Relaxed structures: Mn2AuZn

In Mn2AuZn, every Au atom was replaced by Cu or Ag. Each began in the structure of Mn2AuZn, and the atoms and the lattice relaxed within its symmetry.

Mn2CuZn (P4/mmm), held on the lattice of Mn2AuZn, spin-polarized, relaxed in PBEsol (VASP):
{"group": "P4/mmm", "cell": {"a": 3.162, "c": 5.695}, "sites": [["Cu", "1d", 0.5, 0.5, 0.5], ["Mn", "2g", 0, 0, 0.262], ["Zn", "1c", 0.5, 0.5, 0]]}
